VCl2I (Cmcm)

The starting structure is a calculated one from the Open Quantum Materials Database.

Method
We optimised the atoms and lattice with plane-wave r2SCAN+rVV10 in our DFT code, keeping the symmetry. For comparison we relaxed it with rVV10 (our DFT code) and optPBE-vdW (VASP).

Computing times, on virtual CPUs of a shared Intel Xeon server
Method | k-points | One run
r2SCAN+rVV10 (our DFT code) | 6×6×6 | 97 s on 6 CPUs
r2SCAN+rVV10 (VASP) | 6×6×6 | not given
rVV10 (our DFT code) | 6×6×6 | 3.6 min on 1 CPU
optPBE-vdW (VASP) | 6×6×6 | not given
r2SCAN (our DFT code) | 6×6×6 | 3.8 min on 1 CPU
HSE06 (our DFT code) | 6×6×6 | 3.6 min on 12 CPUs
HSE12 (VASP) | 4×4×3 | not given
PBEsol+DMFT (w2dynamics) | 6×6×6 | not given
One run is the wall time to compute the 8-atom cell from scratch, at fixed geometry with those k-points, plus any analysis of its bands, orbitals and charges, which differs between methods. DMFT's k-points and times are for primitive cells, which can have fewer atoms, and one run covers its bands and all the iterations of its loop.

r2SCAN+rVV10 often misses the gap of magnetic compounds like this one. The formation energy's elemental references include the I2 molecule. optPBE-vdW is a nonlocal van der Waals functional whose exchange was fitted to molecular dimers. The density of states is a broadened average over interpolated bands, and can be 20% or more from the value at the Fermi level itself. Bulk VCl2I was computed with parallel spins. At its relaxed geometry under rVV10, the lower of two antiparallel starts ends within 15 meV per magnetic atom, so the true order is left open.

Properties
Method | Formation energy (eV/atom) | Spin moment per atom (μB) | Volume per atom (Å³) | Density of states within 0.4 eV of E_F (states/eV per atom)
r2SCAN+rVV10 | −1.424 | 0.50 | 28.22 | 0.39
rVV10 | −1.241 | 0.50 | 27.92 | 0.60
optPBE-vdW | −1.260 | 0.50 | 29.13 | 0.62

It has no band gap in r2SCAN+rVV10, and the states at the Fermi level are mainly V d. Local-orbital LDA in the program SIESTA disagrees on the volume per atom, giving 25.03 Å³. Dynamical mean-field theory (PBEsol+DMFT in w2dynamics; U = 5.8 eV and J = 0.64 eV on V d; a static U of 4 eV on Cl p and 3 eV on I p) describes the paramagnet at 600 K. Such results depend on U and J, and some true Mott insulators stay metals. The paramagnet is a bad metal, in which d electrons of V scatter too strongly to form quasiparticles, so it has no mass enhancement. It has unscreened d moments of up to 2.0 μB.

Stability
At 0 K, rVV10 finds it unstable, with imaginary vibration at the zone centre (down to 74i cm⁻¹).

Structure
{"space_group": "Cmcm (No. 63)", "abc_angstrom": [10.765, 6.919, 6.063], "angles": [90, 90, 90], "sites": [["Cl", "8g", 0.3512, 0.375, 0.25], ["V", "4a", 0, 0, 0], ["I", "4c", 0, 0.3311, 0.25]]}